Relaxed structures: Sn2GeSi

In Sn2GeSi, a fraction x of the Sn atoms was replaced by Pb. Every composition used one cell of 8 atoms with 4 of these sites, and the atoms and the lattice relaxed.

Sn3PbGe2Si2 (C2), relaxed in PBEsol:
{"group": "C2", "cell": {"a": 8.592, "b": 12.123, "c": 6.088, "beta": 134.84}, "sites": [["Ge", "4c", 0.2145, 0.2485, 0.9602], ["Pb", "2b", 0, 0.868, 0.5], ["Si", "2a", 0, 0.1349, 0], ["Si", "2b", 0, 0.3642, 0.5], ["Sn", "2a", 0, 0.632, 0], ["Sn", "4c", 0.2452, 0.502, 0.5336]]}

SnPbGeSi (I212121), relaxed in PBEsol:
{"group": "I2_12_12_1", "cell": {"a": 6.144, "b": 6.145, "c": 12.177}, "sites": [["Ge", "4a", 0.2101, 0.5, 0.25], ["Pb", "4c", 0, 0.25, 0.6313], ["Si", "4c", 0, 0.25, 0.136], ["Sn", "4b", 0.25, 0.0444, 0]]}

SnPb3Ge2Si2 (C2), relaxed in PBEsol:
{"group": "C2", "cell": {"a": 13.756, "b": 6.187, "c": 6.178, "beta": 116.53}, "sites": [["Ge", "4c", 0.2498, 0.4979, 0.7101], ["Pb", "2a", 0, 0.5483, 0], ["Pb", "4c", 0.1323, 0.2459, 0.8811], ["Si", "4c", 0.1384, 0.754, 0.3957], ["Sn", "2b", 0, 0.9561, 0.5]]}

Pb2GeSi (I212121), relaxed in PBEsol:
{"group": "I2_12_12_1", "cell": {"a": 6.206, "b": 6.218, "c": 12.481}, "sites": [["Ge", "4a", 0.2103, 0.5, 0.25], ["Pb", "4b", 0.25, 0.047, 0], ["Pb", "4c", 0, 0.25, 0.6339], ["Si", "4c", 0, 0.25, 0.1407]]}
